Relaxed structures from a DFT study of Pd on Si's site in Si (Fd-3m); neutral

They can include metastable forms, forms that only their symmetry keeps from distorting, and reference structures, such as a clean host or a free molecule. Many lattices were held, and may come from another functional.

A supercell with the defect (1 Pd and 63 Si atoms), relaxed in r2SCAN:
64
Lattice="0 0 10.8796 0 -10.8796 0 10.8796 0 0" pbc="T T T"
Pd 0.681 -10.199 0.683
Si 6.12 -10.2 0.683
Si 3.395 -7.485 0.685
Si 8.845 -7.485 0.68
Si 0.68 -4.76 0.683
Si 6.12 -4.76 0.683
Si 3.395 -2.035 0.68
Si 8.845 -2.035 0.685
Si 4.759 -8.842 2.041
Si 10.198 -8.838 2.045
Si 2.038 -6.121 2.04
Si 7.479 -6.119 2.045
Si 4.761 -3.401 2.045
Si 10.202 -3.399 2.041
Si 2.042 -0.682 2.045
Si 7.481 -0.678 2.041
Si 3.395 -10.198 3.397
Si 8.845 -10.202 3.397
Si 0.682 -7.485 3.397
Si 6.12 -7.482 3.4
Si 3.398 -4.76 3.4
Si 8.842 -4.76 3.4
Si 0.678 -2.035 3.397
Si 6.119 -2.038 3.4
Si 2.038 -8.842 4.761
Si 7.479 -8.838 4.763
Si 4.759 -6.121 4.761
Si 10.198 -6.119 4.763
Si 2.042 -3.401 4.763
Si 7.481 -3.399 4.762
Si 4.761 -0.682 4.763
Si 10.202 -0.678 4.761
Si 0.68 -10.2 6.122
Si 6.12 -10.2 6.123
Si 3.398 -7.482 6.123
Si 8.842 -7.482 6.122
Si 0.68 -4.76 6.123
Si 6.12 -4.76 6.122
Si 3.398 -2.038 6.122
Si 8.842 -2.038 6.123
Si 4.761 -8.838 7.482
Si 10.202 -8.842 7.484
Si 2.042 -6.119 7.482
Si 7.481 -6.121 7.483
Si 4.759 -3.399 7.483
Si 10.198 -3.401 7.482
Si 2.038 -0.678 7.484
Si 7.479 -0.682 7.482
Si 3.395 -10.202 8.848
Si 8.845 -10.198 8.848
Si 0.678 -7.485 8.848
Si 6.12 -7.482 8.844
Si 3.398 -4.76 8.844
Si 8.842 -4.76 8.844
Si 0.682 -2.034 8.848
Si 6.12 -2.038 8.844
Si 2.042 -8.838 10.2
Si 7.481 -8.842 10.204
Si 4.761 -6.119 10.2
Si 10.202 -6.121 10.204
Si 2.038 -3.399 10.204
Si 7.479 -3.401 10.2
Si 4.759 -0.678 10.204
Si 10.198 -0.681 10.201

A supercell with the defect (1 Pd and 215 Si atoms), relaxed in r2SCAN:
216
Lattice="0 0 16.3194 0 -16.3194 0 16.3194 0 0" pbc="T T T"
Si 6.117 -15.644 0.672
Si 11.566 -15.641 0.687
Pd 0.645 -15.435 0.679
Si 3.346 -12.997 0.653
Si 14.313 -12.97 0.73
Si 8.841 -12.921 0.68
Si 0.68 -10.218 0.682
Si 6.103 -10.219 0.675
Si 11.566 -10.206 0.691
Si 3.397 -7.484 0.678
Si 8.836 -7.475 0.683
Si 14.284 -7.484 0.682
Si 0.682 -4.751 0.677
Si 6.103 -4.745 0.677
Si 11.581 -4.742 0.683
Si 3.348 -1.982 0.668
Si 8.841 -2.043 0.679
Si 14.348 -1.97 0.686
Si 4.749 -14.286 2.028
Si 10.201 -14.279 2.043
Si 2.014 -11.609 2.032
Si 7.475 -11.562 2.037
Si 12.929 -11.574 2.049
Si 4.748 -8.854 2.037
Si 10.197 -8.839 2.04
Si 15.639 -8.85 2.04
Si 2.036 -6.119 2.035
Si 7.465 -6.113 2.035
Si 12.922 -6.12 2.041
Si 4.728 -3.367 2.023
Si 10.2 -3.401 2.041
Si 15.64 -3.391 2.042
Si 7.478 -0.68 2.035
Si 1.939 -0.598 1.99
Si 12.929 -0.669 2.054
Si 15.575 -14.339 2.217
Si 3.354 -15.615 3.379
Si 8.838 -15.641 3.397
Si 0.645 -12.912 3.446
Si 6.11 -12.924 3.391
Si 11.553 -12.918 3.41
Si 3.383 -10.229 3.383
Si 8.831 -10.196 3.397
Si 14.276 -10.201 3.408
Si 0.679 -7.483 3.394
Si 6.109 -7.483 3.391
Si 11.555 -7.477 3.4
Si 8.832 -4.761 3.395
Si 14.279 -4.756 3.398
Si 3.389 -4.744 3.387
Si 0.654 -1.999 3.389
Si 6.105 -2.033 3.388
Si 11.562 -2.041 3.397
Si 14.191 -15.637 3.511
Si 2.034 -8.852 4.749
Si 4.751 -6.113 4.746
Si 2.031 -3.379 4.745
Si 4.732 -0.677 4.739
Si 2.026 -14.267 4.778
Si 7.474 -14.279 4.752
Si 12.857 -14.267 4.829
Si 4.753 -11.564 4.755
Si 10.19 -11.554 4.76
Si 15.629 -11.538 4.793
Si 7.472 -8.835 4.756
Si 12.915 -8.836 4.761
Si 10.193 -6.118 4.759
Si 15.637 -6.12 4.754
Si 7.469 -3.398 4.75
Si 12.917 -3.401 4.762
Si 10.198 -0.679 4.759
Si 15.615 -0.679 4.79
Si 0.673 -15.639 6.131
Si 6.106 -15.635 6.105
Si 3.399 -12.915 6.128
Si 8.832 -12.919 6.117
Si 14.268 -12.912 6.138
Si 0.675 -10.183 6.136
Si 6.114 -10.199 6.113
Si 11.556 -10.198 6.121
Si 3.395 -7.483 6.102
Si 8.836 -7.48 6.119
Si 14.277 -7.476 6.12
Si 0.673 -4.752 6.108
Si 6.116 -4.762 6.11
Si 11.556 -4.76 6.12
Si 14.269 -2.051 6.139
Si 3.393 -2.036 6.114
Si 8.835 -2.042 6.11
Si 11.521 -15.642 6.157
Si 4.761 -14.277 7.48
Si 10.178 -14.275 7.496
Si 15.633 -14.275 7.487
Si 2.037 -11.551 7.483
Si 7.476 -11.556 7.475
Si 12.913 -11.551 7.493
Si 4.757 -8.834 7.47
Si 10.197 -8.838 7.482
Si 15.636 -8.826 7.49
Si 2.038 -6.121 7.464
Si 7.477 -6.118 7.477
Si 12.917 -6.119 7.482
Si 4.759 -3.402 7.469
Si 10.195 -3.398 7.478
Si 15.635 -3.408 7.488
Si 2.037 -0.68 7.482
Si 7.475 -0.681 7.467
Si 12.909 -0.681 7.49
Si 3.404 -15.642 8.836
Si 8.838 -15.641 8.841
Si 14.276 -15.641 8.842
Si 0.68 -12.916 8.839
Si 6.125 -12.919 8.837
Si 11.553 -12.918 8.845
Si 3.401 -10.192 8.836
Si 8.84 -10.201 8.84
Si 14.278 -10.191 8.846
Si 0.678 -7.471 8.842
Si 6.12 -7.481 8.835
Si 11.56 -7.481 8.843
Si 3.402 -4.77 8.825
Si 8.841 -4.761 8.838
Si 14.279 -4.768 8.849
Si 0.681 -2.047 8.838
Si 6.125 -2.046 8.827
Si 11.557 -2.044 8.847
Si 2.044 -14.278 10.191
Si 7.498 -14.276 10.189
Si 12.918 -14.278 10.2
Si 4.764 -11.552 10.191
Si 10.201 -11.556 10.208
Si 15.639 -11.555 10.198
Si 2.042 -8.835 10.2
Si 7.481 -8.839 10.199
Si 12.921 -8.835 10.21
Si 4.761 -6.122 10.196
Si 10.202 -6.119 10.202
Si 15.641 -6.124 10.211
Si 2.043 -3.414 10.186
Si 7.484 -3.4 10.199
Si 12.92 -3.402 10.205
Si 4.772 -0.684 10.185
Si 10.204 -0.681 10.209
Si 15.641 -0.682 10.194
Si 0.688 -15.644 11.546
Si 6.156 -15.648 11.524
Si 3.41 -12.919 11.545
Si 3.416 -2.06 11.53
Si 11.574 -15.637 11.573
Si 8.847 -12.922 11.566
Si 14.279 -12.917 11.553
Si 0.682 -10.202 11.56
Si 6.124 -10.201 11.56
Si 11.565 -10.201 11.568
Si 3.403 -7.481 11.562
Si 8.844 -7.482 11.56
Si 14.285 -7.485 11.575
Si 0.687 -4.764 11.559
Si 6.126 -4.764 11.556
Si 11.565 -4.763 11.567
Si 8.847 -2.044 11.565
Si 14.287 -2.04 11.561
Si 4.82 -14.272 12.854
Si 10.209 -14.28 12.931
Si 15.647 -14.277 12.899
Si 2.05 -11.566 12.914
Si 7.487 -11.556 12.924
Si 12.926 -11.565 12.928
Si 15.642 -8.854 12.935
Si 4.763 -8.842 12.921
Si 10.206 -8.837 12.925
Si 2.042 -6.123 12.923
Si 7.486 -6.121 12.92
Si 12.928 -6.116 12.931
Si 4.765 -3.406 12.914
Si 10.211 -3.4 12.927
Si 15.648 -3.401 12.913
Si 2.065 -0.696 12.875
Si 7.487 -0.682 12.919
Si 12.945 -0.68 12.938
Si 3.494 -15.667 14.164
Si 8.844 -15.642 14.282
Si 14.324 -15.621 14.301
Si 0.697 -12.953 14.271
Si 6.125 -12.925 14.273
Si 11.575 -12.926 14.294
Si 3.399 -10.207 14.279
Si 8.849 -10.2 14.284
Si 14.296 -10.23 14.3
Si 0.682 -7.484 14.284
Si 6.123 -7.481 14.28
Si 11.572 -7.486 14.288
Si 3.404 -4.762 14.278
Si 8.85 -4.764 14.282
Si 14.293 -4.748 14.287
Si 6.129 -2.05 14.275
Si 0.707 -2.035 14.254
Si 11.574 -2.034 14.288
Si 2.103 -14.417 15.491
Si 7.482 -14.281 15.639
Si 4.733 -11.593 15.634
Si 10.207 -11.562 15.646
Si 2.037 -8.85 15.643
Si 12.929 -8.854 15.647
Si 7.476 -8.847 15.639
Si 4.759 -6.122 15.639
Si 10.214 -6.116 15.643
Si 15.643 -6.119 15.644
Si 2.044 -3.395 15.631
Si 7.485 -3.406 15.638
Si 12.958 -3.363 15.65
Si 4.767 -0.684 15.622
Si 10.205 -0.679 15.646
Si 15.772 -0.626 15.636
Si 12.941 -14.283 15.661
Si 15.655 -11.61 15.662

A supercell with the defect (1 Pd and 63 Si atoms), relaxed in HSE06 with r2SCAN's correction to the forces for the k-mesh:
64
Lattice="0 0 10.8634 0 -10.8634 0 10.8634 0 0" pbc="T T T"
Pd 0.768 -10.407 0.459
Si 8.854 -7.526 0.611
Si 6.105 -10.178 0.685
Si 3.483 -7.402 0.696
Si 6.129 -4.777 0.678
Si 0.678 -4.745 0.686
Si 8.703 -2.11 0.7
Si 3.407 -2.007 0.703
Si 10.229 -9.046 1.816
Si 2.047 -6.108 2.032
Si 7.518 -6.133 2.031
Si 10.195 -3.359 2.029
Si 4.787 -8.802 2.062
Si 4.751 -3.416 2.053
Si 7.404 -0.713 2.061
Si 2.139 -0.559 2.102
Si 8.854 -10.252 3.337
Si 0.711 -7.597 3.266
Si 6.152 -7.459 3.404
Si 3.384 -4.755 3.414
Si 8.861 -4.753 3.384
Si 6.08 -2.061 3.439
Si 0.717 -1.982 3.354
Si 3.484 -10.168 3.462
Si 7.518 -8.832 4.73
Si 10.212 -6.165 4.698
Si 2.047 -8.832 4.755
Si 4.762 -6.106 4.758
Si 2.032 -3.37 4.755
Si 7.483 -3.409 4.759
Si 4.758 -0.689 4.811
Si 10.204 -0.688 4.753
Si 0.678 -10.178 6.119
Si 6.129 -10.185 6.087
Si 8.861 -7.479 6.11
Si 3.384 -7.45 6.108
Si 0.687 -4.76 6.104
Si 6.111 -4.746 6.117
Si 8.835 -2.039 6.107
Si 3.358 -2.017 6.152
Si 4.751 -8.811 7.448
Si 7.429 -0.695 7.429
Si 10.195 -8.834 7.504
Si 2.032 -6.109 7.493
Si 7.483 -6.104 7.454
Si 4.728 -3.391 7.473
Si 10.188 -3.352 7.511
Si 2.006 -0.645 7.53
Si 8.702 -10.164 8.752
Si 6.079 -7.425 8.802
Si 8.835 -4.756 8.824
Si 3.358 -4.711 8.846
Si 6.099 -2.046 8.818
Si 3.406 -10.161 8.857
Si 0.717 -7.509 8.881
Si 0.608 -1.909 8.954
Si 7.404 -8.802 10.15
Si 4.757 -6.052 10.174
Si 10.204 -6.11 10.175
Si 7.429 -3.434 10.168
Si 2.006 -3.333 10.218
Si 4.762 -0.675 10.188
Si 2.137 -8.762 10.305
Si 9.819 -0.572 10.291

A supercell with the defect (1 Pd and 63 Si atoms), relaxed in HSE06 with r2SCAN's correction to the forces for the k-mesh:
64
Lattice="0 0 10.8634 0 -10.8634 0 10.8634 0 0" pbc="T T T"
Pd 0.68 -10.185 0.678
Si 6.112 -10.185 0.678
Si 3.391 -7.474 0.682
Si 8.832 -7.474 0.674
Si 0.68 -4.754 0.678
Si 6.112 -4.754 0.678
Si 3.391 -2.033 0.674
Si 8.832 -2.033 0.682
Si 4.751 -8.827 2.036
Si 10.178 -8.82 2.044
Si 2.034 -6.11 2.036
Si 7.467 -6.109 2.04
Si 4.752 -3.394 2.04
Si 10.185 -3.393 2.036
Si 2.042 -0.684 2.044
Si 7.468 -0.676 2.036
Si 3.391 -10.181 3.389
Si 8.832 -10.19 3.389
Si 0.684 -7.474 3.389
Si 6.112 -7.471 3.392
Si 3.394 -4.753 3.392
Si 8.829 -4.754 3.392
Si 0.676 -2.033 3.389
Si 6.111 -2.036 3.392
Si 2.034 -8.827 4.753
Si 7.467 -8.823 4.754
Si 4.751 -6.11 4.753
Si 10.181 -6.109 4.754
Si 2.038 -3.394 4.754
Si 7.468 -3.393 4.753
Si 4.752 -0.68 4.754
Si 10.185 -0.676 4.753
Si 0.68 -10.185 6.11
Si 6.112 -10.185 6.11
Si 3.394 -7.471 6.11
Si 8.829 -7.471 6.109
Si 0.68 -4.754 6.11
Si 6.112 -4.754 6.11
Si 3.394 -2.036 6.109
Si 8.829 -2.036 6.11
Si 4.752 -8.823 7.469
Si 10.185 -8.827 7.47
Si 2.038 -6.109 7.469
Si 7.468 -6.11 7.47
Si 4.751 -3.393 7.47
Si 10.181 -3.394 7.469
Si 2.034 -0.676 7.47
Si 7.467 -0.68 7.469
Si 3.391 -10.19 8.83
Si 8.832 -10.181 8.83
Si 0.676 -7.474 8.83
Si 6.111 -7.471 8.827
Si 3.394 -4.754 8.827
Si 8.829 -4.753 8.827
Si 0.684 -2.033 8.83
Si 6.112 -2.036 8.827
Si 2.042 -8.82 10.18
Si 7.468 -8.827 10.187
Si 4.752 -6.109 10.183
Si 10.185 -6.11 10.187
Si 2.034 -3.393 10.187
Si 7.467 -3.394 10.183
Si 4.751 -0.676 10.187
Si 10.178 -0.684 10.18

A supercell with the defect (1 Pd and 63 Si atoms), relaxed in PBEsol with r2SCAN's correction to the forces for the k-mesh:
64
Lattice="0 0 10.8716 0 -10.8716 0 10.8716 0 0" pbc="T T T"
Pd 0.899 -10.311 0.462
Si 8.896 -7.505 0.616
Si 6.108 -10.192 0.685
Si 3.465 -7.35 0.711
Si 6.141 -4.785 0.685
Si 0.674 -4.747 0.685
Si 3.371 -2.051 0.713
Si 8.768 -2.121 0.683
Si 10.435 -8.889 1.795
Si 4.728 -8.842 2.034
Si 7.506 -6.168 2.032
Si 7.479 -0.687 2.029
Si 2.071 -6.043 2.07
Si 4.788 -3.4 2.054
Si 10.174 -3.418 2.057
Si 1.944 -0.768 2.106
Si 8.978 -10.222 3.253
Si 0.743 -7.504 3.335
Si 3.358 -10.228 3.365
Si 6.123 -7.508 3.389
Si 8.83 -4.79 3.4
Si 3.429 -4.72 3.449
Si 6.124 -2.026 3.416
Si 0.676 -2.122 3.463
Si 7.535 -8.868 4.696
Si 10.199 -6.167 4.725
Si 2.047 -8.854 4.754
Si 4.773 -6.136 4.766
Si 2.053 -3.405 4.825
Si 7.472 -3.41 4.758
Si 4.738 -0.677 4.763
Si 10.201 -0.687 4.752
Si 0.674 -10.192 6.122
Si 6.122 -10.196 6.109
Si 3.398 -7.489 6.117
Si 8.842 -7.508 6.108
Si 0.674 -4.785 6.09
Si 6.107 -4.756 6.124
Si 8.814 -2.026 6.106
Si 3.375 -1.993 6.164
Si 2.06 -6.079 7.441
Si 10.176 -3.4 7.442
Si 4.701 -8.848 7.53
Si 10.197 -8.842 7.503
Si 7.464 -6.136 7.458
Si 4.753 -3.37 7.478
Si 7.467 -0.677 7.492
Si 1.999 -0.646 7.544
Si 6.113 -7.489 8.832
Si 0.648 -7.35 8.766
Si 3.402 -4.736 8.828
Si 8.781 -4.72 8.802
Si 8.866 -10.228 8.873
Si 0.646 -2.052 8.86
Si 6.066 -1.993 8.855
Si 3.24 -10.116 8.99
Si 7.476 -8.854 10.183
Si 4.79 -6.079 10.171
Si 10.161 -6.042 10.159
Si 2.031 -3.397 10.199
Si 7.406 -3.405 10.178
Si 4.686 -0.646 10.231
Si 1.902 -8.472 10.328
Si 10.126 -0.767 10.287

A supercell with the defect (1 Pd and 63 Si atoms), relaxed in PBEsol with r2SCAN's correction to the forces for the k-mesh:
64
Lattice="0 0 10.8716 0 -10.8716 0 10.8716 0 0" pbc="T T T"
Pd 0.68 -10.193 0.679
Si 6.116 -10.193 0.679
Si 3.391 -7.482 0.679
Si 8.841 -7.482 0.678
Si 0.68 -4.757 0.679
Si 6.116 -4.757 0.679
Si 3.391 -2.032 0.678
Si 8.841 -2.032 0.679
Si 4.753 -8.835 2.037
Si 10.198 -8.839 2.032
Si 2.035 -6.117 2.037
Si 7.473 -6.114 2.041
Si 4.756 -3.397 2.041
Si 10.194 -3.394 2.037
Si 2.031 -0.672 2.032
Si 7.476 -0.676 2.037
Si 3.391 -10.192 3.389
Si 8.841 -10.194 3.389
Si 0.681 -7.482 3.389
Si 6.117 -7.478 3.394
Si 3.396 -4.757 3.394
Si 8.837 -4.758 3.394
Si 0.68 -2.032 3.389
Si 6.116 -2.037 3.394
Si 2.035 -8.835 4.755
Si 7.473 -8.83 4.757
Si 4.754 -6.115 4.756
Si 10.189 -6.114 4.757
Si 2.039 -3.397 4.757
Si 7.474 -3.395 4.756
Si 4.756 -0.681 4.757
Si 10.194 -0.676 4.755
Si 0.68 -10.193 6.114
Si 6.116 -10.193 6.114
Si 3.396 -7.478 6.115
Si 8.837 -7.478 6.114
Si 0.68 -4.757 6.114
Si 6.116 -4.757 6.114
Si 3.396 -2.037 6.114
Si 8.837 -2.037 6.115
Si 4.756 -8.83 7.475
Si 10.194 -8.835 7.477
Si 2.039 -6.114 7.475
Si 7.474 -6.115 7.476
Si 4.754 -3.395 7.476
Si 10.189 -3.397 7.475
Si 2.035 -0.676 7.477
Si 7.473 -0.681 7.475
Si 3.391 -10.194 8.839
Si 8.841 -10.192 8.839
Si 0.68 -7.482 8.839
Si 6.116 -7.478 8.835
Si 3.396 -4.758 8.835
Si 8.837 -4.757 8.835
Si 0.681 -2.032 8.839
Si 6.117 -2.037 8.835
Si 2.031 -8.839 10.2
Si 7.476 -8.835 10.195
Si 4.756 -6.114 10.191
Si 10.194 -6.117 10.195
Si 2.035 -3.394 10.195
Si 7.473 -3.397 10.191
Si 4.753 -0.676 10.195
Si 10.198 -0.672 10.2
